Relaxed structures: CuGaO2

Biaxial strain was applied to CuGaO2 in the (0001) plane. Positive strain is tensile. The atoms and the rest of the lattice relaxed, so that the only stress is the imposed one.

CuGaO2 (P63/mmc), -0.5% biaxial strain in the (0001) plane, relaxed in PBE (VASP):
{"group": "P6_3/mmc", "cell": {"a": 3.007, "c": 11.592}, "sites": [["Cu", "2c", "1/3", "2/3", 0.25], ["Ga", "2a", 0, 0, 0], ["O", "4f", "1/3", "2/3", 0.0884]]}

CuGaO2 (P63/mmc), -1.5% biaxial strain in the (0001) plane, other dimensions held, relaxed in PBE (VASP):
{"group": "P6_3/mmc", "cell": {"a": 2.976, "c": 11.568}, "sites": [["Cu", "2c", "1/3", "2/3", 0.25], ["Ga", "2a", 0, 0, 0], ["O", "4f", "1/3", "2/3", 0.0888]]}
